Relaxed structures: VPd4Cu3

One point defect at a time was put into VPd4Cu3: Pd-on-V antisite; V-on-Pd antisite (site 1 of 2). The perfect cell has 32 atoms. Its lattice was held, and the atoms relaxed.

VPd4Cu3 (Pmma), relaxed in r2SCAN:
{"group": "Pmma", "cell": {"a": 8.665, "b": 5.563, "c": 4.447}, "sites": [["Cu", "2b", 0, 0.5, 0], ["Cu", "2e", 0.25, 0, 0.6117], ["Cu", "2f", 0.25, 0.5, 0.6115], ["Pd", "4h", 0, 0.2496, 0.5], ["Pd", "4k", 0.25, 0.2503, 0.1045], ["V", "2a", 0, 0, 0]]}

A neutral Pd-on-V antisite in VPd4Cu3 (Pmma), 32-atom cell, spin-polarized, relaxed in r2SCAN:
{"group": "C2/m", "cell": {"a": 8.893, "b": 11.126, "c": 8.665, "beta": 90.0}, "sites": [["Cu", "4g", 0, 0.2509, 0], ["Cu", "4h", 0, 0.2441, 0.5], ["Cu", "4i", 0.1954, 0, 0.2554], ["Cu", "4i", 0.1972, 0.5, 0.2466], ["Cu", "8j", 0.1934, 0.2475, 0.2507], ["Pd", "2c", 0, 0, 0.5], ["Pd", "8j", 0.0499, 0.3747, 0.7501], ["Pd", "8j", 0.0545, 0.1264, 0.7576], ["Pd", "8j", 0.241, 0.3739, 0.4951], ["Pd", "8j", 0.2491, 0.3747, 0.9969], ["V", "2a", 0, 0, 0], ["V", "2b", 0, 0.5, 0], ["V", "2d", 0, 0.5, 0.5]]}

A neutral Pd-on-V antisite in VPd4Cu3 (Pmma), 32-atom cell, spin-polarized, relaxed in PBEsol:
{"group": "C2/m", "cell": {"a": 8.911, "b": 10.95, "c": 8.629, "beta": 90.0}, "sites": [["Cu", "4g", 0, 0.2511, 0], ["Cu", "4h", 0, 0.245, 0.5], ["Cu", "4i", 0.1872, 0, 0.2533], ["Cu", "4i", 0.1892, 0.5, 0.2463], ["Cu", "8j", 0.1878, 0.2478, 0.2513], ["Pd", "2c", 0, 0, 0.5], ["Pd", "8j", 0.0561, 0.3751, 0.7501], ["Pd", "8j", 0.0612, 0.1262, 0.7583], ["Pd", "8j", 0.241, 0.375, 0.4961], ["Pd", "8j", 0.2486, 0.375, 0.9966], ["V", "2a", 0, 0, 0], ["V", "2b", 0, 0.5, 0], ["V", "2d", 0, 0.5, 0.5]]}

A neutral V-on-Pd antisite (site 1 of 2) in VPd4Cu3 (Pmma), 32-atom cell, spin-polarized, relaxed in r2SCAN:
32
Lattice="0 5.563 4.4466 0 -5.563 4.4466 8.665 0 0" pbc="T T T"
V 0.002 -0.001 0.001
Cu 2.175 0.006 1.731
Pd 0 -1.405 2.223
Pd 4.333 -1.347 2.223
Pd 0 1.386 2.223
V 4.333 1.409 2.223
Cu 6.494 -2.783 2.731
Cu 6.49 0.006 2.716
Cu 6.509 2.776 2.749
Pd 2.173 -4.17 3.981
Pd 2.17 -1.38 3.972
Pd 2.211 1.41 3.956
Pd 2.164 4.156 3.97
Cu 4.317 -2.781 4.436
V 8.663 -0.001 4.446
Cu 0 2.776 4.441
Cu 0 -2.787 4.452
V 4.347 -0.012 4.478
Cu 4.348 2.782 4.457
Pd 6.454 -4.153 4.937
Pd 6.501 -1.407 4.923
Pd 6.492 1.393 4.912
Pd 6.495 4.183 4.921
Cu 2.156 -2.787 6.144
Cu 2.174 0.004 6.186
Cu 2.171 2.78 6.162
Pd 4.333 -1.454 6.67
Pd 0 -1.387 6.67
Pd 0 1.4 6.67
Pd 4.333 1.394 6.67
Cu 6.491 0.004 7.153
V 4.318 -0.012 8.862

A neutral V-on-Pd antisite (site 1 of 2) in VPd4Cu3 (Pmma), 32-atom cell, spin-polarized, relaxed in PBEsol:
32
Lattice="0 5.4749 4.4555 0 -5.4749 4.4555 8.629 0 0" pbc="T T T"
V 0.002 0.002 0.003
V 4.292 0.032 0.057
Cu 2.161 -0.001 1.686
Pd 0 -1.372 2.228
Pd 4.315 -1.364 2.228
Pd 0 1.365 2.228
V 4.315 1.352 2.228
Cu 6.46 -2.745 2.772
Cu 6.468 -0.001 2.769
Cu 6.467 2.728 2.783
Pd 2.153 -1.36 3.936
Pd 2.191 1.387 3.924
Pd 2.15 4.098 3.936
Pd 2.159 -4.105 3.951
V 4.337 0.032 4.398
Cu 4.333 2.735 4.432
Cu 4.296 -2.739 4.479
Cu 8.622 -2.744 4.453
V 8.627 0.002 4.453
Cu 0.007 2.731 4.458
Pd 6.438 -4.088 4.987
Pd 6.479 -1.377 4.975
Pd 6.47 1.37 4.96
Pd 6.476 4.115 4.975
Cu 2.162 -2.747 6.128
Cu 2.163 0.003 6.138
Cu 2.169 2.73 6.139
Pd 0 -1.363 6.683
Pd 4.315 -1.409 6.683
Pd 0 1.368 6.683
Pd 4.315 1.362 6.683
Cu 6.466 0.003 7.229
